Crystal record: La3Cu (Pnma)

La3Cu was built from La3Cu (Cmcm) by relaxing it anew from a structure of space group Pnma.

r2SCAN: meta-GGA DFT (VASP), gave the structure
PBEsol: plane-wave DFT (VASP), relaxed for itself
PET-OMat-S: machine-learned potential, relaxed for itself
BEEF-vdW: plane-wave DFT (VASP), at the r2SCAN geometry

Computing times, on virtual CPUs of a shared Intel Xeon server
Method | k-points | One run
r2SCAN (VASP) | 5×3×5 | 9.1 min on 16 CPUs
PBEsol (VASP) | 5×3×5 | 4.6 min on 16 CPUs
BEEF-vdW (VASP) | 5×3×5 | 8 min on 8 CPUs
PET-OMat-S | n/a | under 1 s on 1 CPU
One run is the wall time to compute the 16-atom cell from scratch, at fixed geometry with those k-points, plus any analysis of its bands, orbitals and charges, which differs between methods.

BEEF-vdW is a GGA with nonlocal correlation for dispersion forces, fitted with surface chemistry in mind. The density of states is a broadened average over interpolated bands, and can be 20% or more from the value at the Fermi level itself.

Orthorhombic, Pnma (No. 62), with a = 7.148 Å, b = 10.483 Å, c = 6.722 Å
Cu 4c (0.111, 3/4, 0.426)
La 4c (0.014, 1/4, 0.144), 8d (0.183, 0.0602, 0.674)

Method | Formation energy (eV/atom) | Volume per atom (Å³) | Bulk modulus (GPa) | Density of states within 0.4 eV of E_F (states/eV per atom)
r2SCAN | −0.074 | 31.48 | n/a | 1.18
PBEsol | −0.036 | 29.20 | n/a | 1.29
PET-OMat-S | −0.073 | 31.16 | 29 | n/a
BEEF-vdW | n/a | n/a | n/a | 1.42

It has no band gap in r2SCAN, and the states at the Fermi level are mainly La d.

At 0 K, PET-OMat-S finds no imaginary vibration in a supercell of 64 atoms. In r2SCAN another structure, of space group Cmcm, lies 4 meV/atom lower.